Relaxed structures: In2GaAlAs4

In In2GaAlAs4, one Al atom in 4 was replaced by Zn or Sn. All runs used one cell of 32 atoms, in which the atoms and the lattice relaxed.

In2GaAlAs4 (Pmm2), relaxed in PBE (GPAW):
{"group": "Pmm2", "cell": {"a": 4.206, "b": 4.214, "c": 11.944}, "sites": [["Al", "1c", 0.5, 0, 0.2579], ["As", "1a", 0, 0, 0.3731], ["As", "1a", 0, 0, 0.8756], ["As", "1d", 0.5, 0.5, 0.1444], ["As", "1d", 0.5, 0.5, 0.6075], ["Ga", "1b", 0, 0.5, 0.4908], ["In", "1b", 0, 0.5, 0.0091], ["In", "1c", 0.5, 0, 0.7417]]}

Zn substituting for Al in In2GaAlAs4 (Pmm2), 1 in 4, relaxed in PBE (GPAW):
{"group": "Fmm2", "cell": {"a": 8.392, "b": 16.841, "c": 23.927}, "sites": [["Al", "4a", 0, 0, 0.0025], ["Al", "8c", 0, 0.2497, 0.005], ["As", "8b", 0.25, 0.25, 0.1786], ["As", "8b", 0.25, 0.25, 0.4471], ["As", "8c", 0, 0.124, 0.0615], ["As", "8c", 0, 0.1248, 0.3131], ["As", "8c", 0, 0.1251, 0.5606], ["As", "8c", 0, 0.1253, 0.8122], ["As", "8d", 0.2486, 0, 0.4478], ["As", "8d", 0.25, 0, 0.1778], ["Ga", "16e", 0.2475, 0.1256, 0.6197], ["In", "4a", 0, 0, 0.246], ["In", "4a", 0, 0, 0.7457], ["In", "8c", 0, 0.2495, 0.2461], ["In", "16e", 0.2485, 0.1236, 0.8806], ["Zn", "4a", 0, 0, 0.5049]]}

Sn substituting for Al in In2GaAlAs4 (Pmm2), 1 in 4, relaxed in PBE (GPAW):
{"group": "Fmm2", "cell": {"a": 8.51, "b": 16.941, "c": 24.053}, "sites": [["Al", "4a", 0, 0, 0.4945], ["Al", "8c", 0, 0.2481, 0.4961], ["As", "8b", 0.25, 0.25, 0.0524], ["As", "8b", 0.25, 0.25, 0.3205], ["As", "8c", 0, 0.1246, 0.4379], ["As", "8c", 0, 0.125, 0.1871], ["As", "8c", 0, 0.126, 0.6885], ["As", "8c", 0, 0.1314, 0.9344], ["As", "8d", 0.2316, 0, 0.5575], ["As", "8d", 0.2499, 0, 0.3208], ["Ga", "16e", 0.2468, 0.1254, 0.378], ["In", "4a", 0, 0, 0.2539], ["In", "4a", 0, 0, 0.7542], ["In", "8c", 0, 0.2495, 0.2545], ["In", "16e", 0.248, 0.1275, 0.6221], ["Sn", "4a", 0, 0, 0.9982]]}
